GaSbSe3 (Pnma)

This crystal was derived from BiSbSe3 (Pnma) by replacing Bi by Ga.

How was it computed?
VASP relaxed the cell in PBE+D3(BJ), with PBE PAW potentials (Ga_d, Se, Sb), a 450 eV cutoff, Gaussian smearing of 0.02 eV. That geometry also served for the hybrid r2SCAN0 (our DFT code). A copy was also relaxed with the machine-learned potential PET-OMat-S+D3(BJ).

Computing times, on virtual CPUs of a shared Intel Xeon (Granite Rapids) server
Method | k-points | One run
PBE+D3(BJ) (VASP) | 2×5×2 | not given
r2SCAN0 (our DFT code) | 1×3×1 | 9.4 min on 2 CPUs
PET-OMat-S+D3(BJ) | n/a | under 1 s on 1 CPU
One run is the wall time to compute the 20-atom cell from scratch, at fixed geometry with those k-points, plus any analysis of its bands, orbitals and charges, which differs between methods.

An atom moved by 1.1 Å as the cell relaxed, so its bonds may not be those that it was built with. A machine-learned potential finds that this structure, once disturbed, distorts and gains at least 19 meV per atom. The r2SCAN0 k-mesh misses a band edge, which was reached by a step of 0.31 eV along the PBE+D3(BJ) bands.

Where are the atoms?
data_GaSbSe3
_symmetry_space_group_name_H-M 'Pnma'
_symmetry_Int_Tables_number 62
_cell_length_a 13.331
_cell_length_b 3.953
_cell_length_c 10.084
_cell_angle_alpha 90
_cell_angle_beta 90
_cell_angle_gamma 90
loop_
_atom_site_label
_atom_site_fract_x
_atom_site_fract_y
_atom_site_fract_z
Se1 0.3907 0.25 0.0581
Se2 0.1867 0.25 0.234
Se3 0.0519 0.25 0.8561
Sb1 0.1262 0.75 0.0388
Ga1 0.0739 0.25 0.4123

What is known of its stability?
At 0 K, PET-OMat-S+D3(BJ) finds it unstable against strain.

What does the calculation predict?
Band gap (eV): PBE+D3(BJ) gives 0.76, r2SCAN0 gives 2.17
Formation energy (eV/atom): PBE+D3(BJ) gives −0.364, PET-OMat-S+D3(BJ) gives −0.370
Volume per atom (Å³): PBE+D3(BJ) gives 26.57, PET-OMat-S+D3(BJ) gives 26.70

In PBE+D3(BJ) the gap is indirect; the valence edge is mainly Se p; the conduction edge is mainly Se p and Sb p.